Relaxed structures: SrFeO3

In SrFeO3, every Fe atom was replaced by Al or Sc. Each began in the structure of SrFeO3, and the atoms and the lattice relaxed within its symmetry.

SrFeO3 (Pm-3m), spin-polarized, relaxed in BEEF-vdW (VASP):
{"group": "Pm-3m", "cell": {"a": 3.87}, "sites": [["Fe", "1b", 0.5, 0.5, 0.5], ["O", "3c", 0, 0.5, 0.5], ["Sr", "1a", 0, 0, 0]]}

SrFeO3 (Pm-3m), spin-polarized, relaxed in LDA (GPAW):
{"group": "Pm-3m", "cell": {"a": 3.748}, "sites": [["Fe", "1b", 0.5, 0.5, 0.5], ["O", "3c", 0, 0.5, 0.5], ["Sr", "1a", 0, 0, 0]]}

SrFeO3 (Pm-3m), spin-polarized, relaxed in SCAN (VASP):
{"group": "Pm-3m", "cell": {"a": 3.827}, "sites": [["Fe", "1b", 0.5, 0.5, 0.5], ["O", "3c", 0, 0.5, 0.5], ["Sr", "1a", 0, 0, 0]]}

SrFeO3 (Pm-3m), spin-polarized, relaxed in HSE06 (our DFT code):
{"group": "Pm-3m", "cell": {"a": 3.835}, "sites": [["Fe", "1b", 0.5, 0.5, 0.5], ["O", "3c", 0, 0.5, 0.5], ["Sr", "1a", 0, 0, 0]]}

SrAlO3 (Pm-3m), relaxed in r2SCAN (our DFT code):
{"group": "Pm-3m", "cell": {"a": 3.797}, "sites": [["Al", "1b", 0.5, 0.5, 0.5], ["O", "3c", 0, 0.5, 0.5], ["Sr", "1a", 0, 0, 0]]}

SrAlO3 (Pm-3m), relaxed in PBEsol (VASP):
{"group": "Pm-3m", "cell": {"a": 3.791}, "sites": [["Al", "1b", 0.5, 0.5, 0.5], ["O", "3c", 0, 0.5, 0.5], ["Sr", "1a", 0, 0, 0]]}

SrAlO3 (Pm-3m), relaxed in BEEF-vdW (VASP):
{"group": "Pm-3m", "cell": {"a": 3.845}, "sites": [["Al", "1b", 0.5, 0.5, 0.5], ["O", "3c", 0, 0.5, 0.5], ["Sr", "1a", 0, 0, 0]]}

SrAlO3 (Pm-3m), relaxed in LDA (GPAW):
{"group": "Pm-3m", "cell": {"a": 3.758}, "sites": [["Al", "1b", 0.5, 0.5, 0.5], ["O", "3c", 0, 0.5, 0.5], ["Sr", "1a", 0, 0, 0]]}

SrAlO3 (Pm-3m), relaxed in SCAN (VASP):
{"group": "Pm-3m", "cell": {"a": 3.791}, "sites": [["Al", "1b", 0.5, 0.5, 0.5], ["O", "3c", 0, 0.5, 0.5], ["Sr", "1a", 0, 0, 0]]}

SrAlO3 (Pm-3m), relaxed in HSE06 (our DFT code):
{"group": "Pm-3m", "cell": {"a": 3.793}, "sites": [["Al", "1b", 0.5, 0.5, 0.5], ["O", "3c", 0, 0.5, 0.5], ["Sr", "1a", 0, 0, 0]]}

SrScO3 (Pm-3m), unstable to distortion according to a learned potential, relaxed in r2SCAN (our DFT code):
{"group": "Pm-3m", "cell": {"a": 4.099}, "sites": [["O", "3c", 0, 0.5, 0.5], ["Sc", "1b", 0.5, 0.5, 0.5], ["Sr", "1a", 0, 0, 0]]}

SrScO3 (Pm-3m), unstable to distortion according to a learned potential, relaxed in PBEsol (VASP):
{"group": "Pm-3m", "cell": {"a": 4.084}, "sites": [["O", "3c", 0, 0.5, 0.5], ["Sc", "1b", 0.5, 0.5, 0.5], ["Sr", "1a", 0, 0, 0]]}

SrScO3 (Pm-3m), unstable to distortion according to a learned potential, relaxed in BEEF-vdW (VASP):
{"group": "Pm-3m", "cell": {"a": 4.153}, "sites": [["O", "3c", 0, 0.5, 0.5], ["Sc", "1b", 0.5, 0.5, 0.5], ["Sr", "1a", 0, 0, 0]]}

SrScO3 (Pm-3m), unstable to distortion according to a learned potential, relaxed in LDA (GPAW):
{"group": "Pm-3m", "cell": {"a": 4.028}, "sites": [["O", "3c", 0, 0.5, 0.5], ["Sc", "1b", 0.5, 0.5, 0.5], ["Sr", "1a", 0, 0, 0]]}

SrScO3 (Pm-3m), unstable to distortion according to a learned potential, relaxed in SCAN (VASP):
{"group": "Pm-3m", "cell": {"a": 4.1}, "sites": [["O", "3c", 0, 0.5, 0.5], ["Sc", "1b", 0.5, 0.5, 0.5], ["Sr", "1a", 0, 0, 0]]}

SrScO3 (Pm-3m), unstable to distortion according to a learned potential, relaxed in HSE06 (our DFT code):
{"group": "Pm-3m", "cell": {"a": 4.1}, "sites": [["O", "3c", 0, 0.5, 0.5], ["Sc", "1b", 0.5, 0.5, 0.5], ["Sr", "1a", 0, 0, 0]]}

SrAlO3 (Pm-3m), held on the lattice of SrFeO3, relaxed in r2SCAN (our DFT code):
{"group": "Pm-3m", "cell": {"a": 3.83}, "sites": [["Al", "1b", 0.5, 0.5, 0.5], ["O", "3c", 0, 0.5, 0.5], ["Sr", "1a", 0, 0, 0]]}

SrAlO3 (Pm-3m), held on the lattice of SrFeO3, relaxed in PBEsol (VASP):
{"group": "Pm-3m", "cell": {"a": 3.792}, "sites": [["Al", "1b", 0.5, 0.5, 0.5], ["O", "3c", 0, 0.5, 0.5], ["Sr", "1a", 0, 0, 0]]}

SrAlO3 (Pm-3m), held on the lattice of SrFeO3, relaxed in BEEF-vdW (VASP):
{"group": "Pm-3m", "cell": {"a": 3.87}, "sites": [["Al", "1b", 0.5, 0.5, 0.5], ["O", "3c", 0, 0.5, 0.5], ["Sr", "1a", 0, 0, 0]]}

SrAlO3 (Pm-3m), held on the lattice of SrFeO3, relaxed in LDA (GPAW):
{"group": "Pm-3m", "cell": {"a": 3.748}, "sites": [["Al", "1b", 0.5, 0.5, 0.5], ["O", "3c", 0, 0.5, 0.5], ["Sr", "1a", 0, 0, 0]]}

SrAlO3 (Pm-3m), held on the lattice of SrFeO3, relaxed in SCAN (VASP):
{"group": "Pm-3m", "cell": {"a": 3.827}, "sites": [["Al", "1b", 0.5, 0.5, 0.5], ["O", "3c", 0, 0.5, 0.5], ["Sr", "1a", 0, 0, 0]]}

SrAlO3 (Pm-3m), held on the lattice of SrFeO3, relaxed in HSE06 (our DFT code):
{"group": "Pm-3m", "cell": {"a": 3.835}, "sites": [["Al", "1b", 0.5, 0.5, 0.5], ["O", "3c", 0, 0.5, 0.5], ["Sr", "1a", 0, 0, 0]]}
